K3FeCo2F9 (P63/mmc)

The starting structure is that of RbCoF3 (P63/mmc), with the Co on one of its sites replaced by Fe, and Rb replaced by K.

Method
VASP relaxed the atoms and the lattice in PBE+U, with PBE PAW potentials (F, K_sv, Fe_pv, Co), a 520 eV cutoff, Gaussian smearing of 0.05 eV, U = 5.3 eV on Fe d, U = 3.32 eV on Co d and 5×5×2 k-points along the computed cell's own vectors. r2SCAN was run once at that geometry, with no U, from the same starting spins. The spins are collinear and spin–orbit coupling is left out, so no moment has an orbital part. An atom's moment is the part within a sphere round it, so the atoms' moments needn't add up to the cell's. In a test, such moments on V to Ni lay typically 0.2 to 0.4 μB from measured ordered moments. In a test, a search of spin orders like the one below ended with antiparallel spins for three in four known antiferromagnets, and with parallel ones for seven in eight ferromagnets.

Computing times, on virtual CPUs of a shared Intel Xeon server
Method | k-points | Work | Runs | Total CPU time
PBE+U (VASP) | 5×5×2 | 1 cell of 30 atoms, relaxed | 4 | 32 h
r2SCAN (VASP) | 5×5×2 | 1 cell of 30 atoms, fixed geometry | 1 | 7.5 h
A total includes any relaxation, mostly from another method's geometry, and further runs for band edges, spin states, other properties or references, whose cells and meshes can differ.

The PBE+U formation energy is against the pure elements, each relaxed by the same method but with no U on Fe or Co. It includes the fitted corrections of Wang et al. (2021) that the Materials Project uses: −0.462 eV for each F, −2.256 eV for each Fe and −1.638 eV for each Co. In a test on known compounds, such values lay typically 0.05 eV per atom from measured enthalpies, and over 0.18 in one case of ten. It doesn't show whether the crystal is stable against other compounds.

Results
Property | Method and value
Net spin moment of the 30-atom cell | PBE+U gives 20.00 μB, r2SCAN gives 20.00 μB
Formation energy | PBE+U gives −2.700 eV/atom
Volume | PBE+U gives 14.90 Å³ per atom

In PBE+U the state given has parallel spins, and a gap at the computed k-points. Its spins started with sizes of 5 μB on Fe and 4 μB on Co. The crystal was first relaxed from a start with parallel spins, and two other patterns of signs were then tried at that geometry. The first state is the one given. The nearest other had antiparallel spins that don't cancel, with a net moment of 12.02 μB for this cell, and lay 178 meV per atom of Co or Fe above it. An order that wasn't tried may lie lower. The relaxation kept the symmetry of the atoms and their starting spins. Any distortions of under 0.02 Å were then averaged out.

Structure
The crystal is hexagonal (P63/mmc). Its 30-atom cell in POSCAR format:
K3FeCo2F9
1.0
5.9605 0 0
-2.9803 5.162 0
0 0 14.5233
F K Fe Co
18 6 2 4
Direct
0.5143 0.4857 0.25
0.4857 0.9714 0.75
0.167 0.833 0.9189
0.833 0.167 0.4189
0.3341 0.167 0.0811
0.6659 0.833 0.9189
0.6659 0.833 0.5811
0.167 0.833 0.5811
0.833 0.6659 0.4189
0.4857 0.5143 0.75
0.833 0.6659 0.0811
0.167 0.3341 0.9189
0.9714 0.4857 0.25
0.0286 0.5143 0.75
0.3341 0.167 0.4189
0.5143 0.0286 0.25
0.833 0.167 0.0811
0.167 0.3341 0.5811
0 0 0.25
0.3333 0.6667 0.398
0.6667 0.3333 0.898
0.3333 0.6667 0.102
0.6667 0.3333 0.602
0 0 0.75
0 0 0.5
0 0 0
0.6667 0.3333 0.1539
0.3333 0.6667 0.6539
0.3333 0.6667 0.8461
0.6667 0.3333 0.3461

Spin moments in μB, in the same order of atoms:
PBE+U: 0.06 0.06 0.05 0.05 0.05 0.05 0.05 0.05 0.05 0.06 0.05 0.05 0.06 0.06 0.05 0.06 0.05 0.05 0.00 0.00 0.00 0.00 0.00 0.00 3.80 3.80 2.79 2.79 2.79 2.79
r2SCAN: 0.07 0.07 0.08 0.08 0.08 0.08 0.08 0.08 0.08 0.07 0.08 0.08 0.07 0.07 0.08 0.07 0.08 0.08 0.00 0.00 0.00 0.00 0.00 0.00 3.91 3.91 2.65 2.65 2.65 2.65